Relaxed structures: Mo3S3SeTe2

In Mo3S3SeTe2, every Mo atom was replaced by V, Zr, Nb or Re. Each began in the structure of Mo3S3SeTe2, and the atoms and the lattice relaxed within its symmetry.

V3S3SeTe2 (Cm), spin-polarized, relaxed in rVV10:
{"group": "Cm", "cell": {"a": 5.835, "b": 10.086, "c": 6.726, "beta": 103.47}, "sites": [["S", "2a", 0.446, 0.5, 0.7988], ["S", "4b", 0.0594, 0.3335, 0.2179], ["Se", "2a", 0.0701, 0, 0.2713], ["Te", "4b", 0.4251, 0.1681, 0.7197], ["V", "2a", 0.1757, 0.5, 0.0142], ["V", "4b", 0.1686, 0.1635, 0.0172]]}

Zr3S3SeTe2 (Cm), relaxed in rVV10:
{"group": "Cm", "cell": {"a": 6.449, "b": 11.164, "c": 6.93, "beta": 104.63}, "sites": [["S", "2a", 0.4457, 0.5, 0.7913], ["S", "4b", 0.0656, 0.3353, 0.2264], ["Se", "2a", 0.0703, 0, 0.2794], ["Te", "4b", 0.4185, 0.1704, 0.7102], ["Zr", "2a", 0.1712, 0.5, 0.0019], ["Zr", "4b", 0.1713, 0.1641, 0.0241]]}

Nb3S3SeTe2 (Cm), relaxed in rVV10:
{"group": "Cm", "cell": {"a": 6.044, "b": 10.46, "c": 6.869, "beta": 103.94}, "sites": [["Nb", "2a", 0.172, 0.5, 0.0126], ["Nb", "4b", 0.1699, 0.1647, 0.0156], ["S", "2a", 0.4426, 0.5, 0.7897], ["S", "4b", 0.0637, 0.3333, 0.2306], ["Se", "2a", 0.0732, 0, 0.2781], ["Te", "4b", 0.4215, 0.168, 0.7106]]}

Re3S3SeTe2 (Cm), spin-polarized, unstable to distortion according to a learned potential, relaxed in rVV10:
{"group": "Cm", "cell": {"a": 5.66, "b": 10.495, "c": 6.827, "beta": 104.87}, "sites": [["Re", "2a", 0.3086, 0, 0.9881], ["Re", "4b", 0.344, 0.3663, 0.9861], ["S", "2a", 0.0866, 0, 0.2388], ["S", "4b", 0.4271, 0.1772, 0.7899], ["Se", "2a", 0.42, 0.5, 0.699], ["Te", "4b", 0.0723, 0.3247, 0.2641]]}

V3S3SeTe2 (Cm), held on the lattice of Mo3S3SeTe2, spin-polarized, relaxed in r2SCAN+D3(BJ):
{"group": "Cm", "cell": {"a": 5.724, "b": 9.896, "c": 6.862, "beta": 104.29}, "sites": [["S", "2a", 0.4422, 0.5, 0.8023], ["S", "4b", 0.0644, 0.3336, 0.216], ["Se", "2a", 0.0747, 0, 0.2616], ["Te", "4b", 0.4199, 0.168, 0.7275], ["V", "2a", 0.1746, 0.5, 0.0121], ["V", "4b", 0.1691, 0.1642, 0.0154]]}

V3S3SeTe2 (Cm), held on the lattice of Mo3S3SeTe2, spin-polarized, relaxed in rVV10:
{"group": "Cm", "cell": {"a": 5.817, "b": 10.054, "c": 6.902, "beta": 104.2}, "sites": [["S", "2a", 0.4431, 0.5, 0.8032], ["S", "4b", 0.0627, 0.3335, 0.2145], ["Se", "2a", 0.0746, 0, 0.2657], ["Te", "4b", 0.4206, 0.168, 0.7243], ["V", "2a", 0.1756, 0.5, 0.0142], ["V", "4b", 0.1691, 0.1638, 0.0167]]}
